Relaxed structures: InAs

The crystal structure of InAs was changed from zinc blende to NiAs type, rocksalt or wurtzite. The composition was held, and the atoms and the lattice relaxed within each structure's symmetry.

InAs (F-43m), relaxed in revPBE (GPAW):
{"group": "F-43m", "cell": {"a": 6.22}, "sites": [["As", "4a", 0, 0, 0], ["In", "4d", 0.25, 0.25, 0.75]]}

InAs (P63/mmc), relaxed in PBEsol (VASP):
{"group": "P6_3/mmc", "cell": {"a": 3.963, "c": 6.748}, "sites": [["As", "2c", "1/3", "2/3", 0.25], ["In", "2a", 0, 0, 0]]}

InAs (P63/mmc), relaxed in revPBE (SIESTA):
{"group": "P6_3/mmc", "cell": {"a": 4.095, "c": 6.918}, "sites": [["As", "2c", "1/3", "2/3", 0.25], ["In", "2a", 0, 0, 0]]}

InAs (Fm-3m), relaxed in revPBE (SIESTA):
{"group": "Fm-3m", "cell": {"a": 5.829}, "sites": [["As", "4a", 0, 0, 0], ["In", "4b", 0, 0, 0.5]]}

InAs (P63mc), relaxed in revPBE (GPAW):
{"group": "P6_3mc", "cell": {"a": 4.391, "c": 7.211}, "sites": [["As", "2b", "1/3", "2/3", 0.375], ["In", "2b", "1/3", "2/3", 0.0005]]}
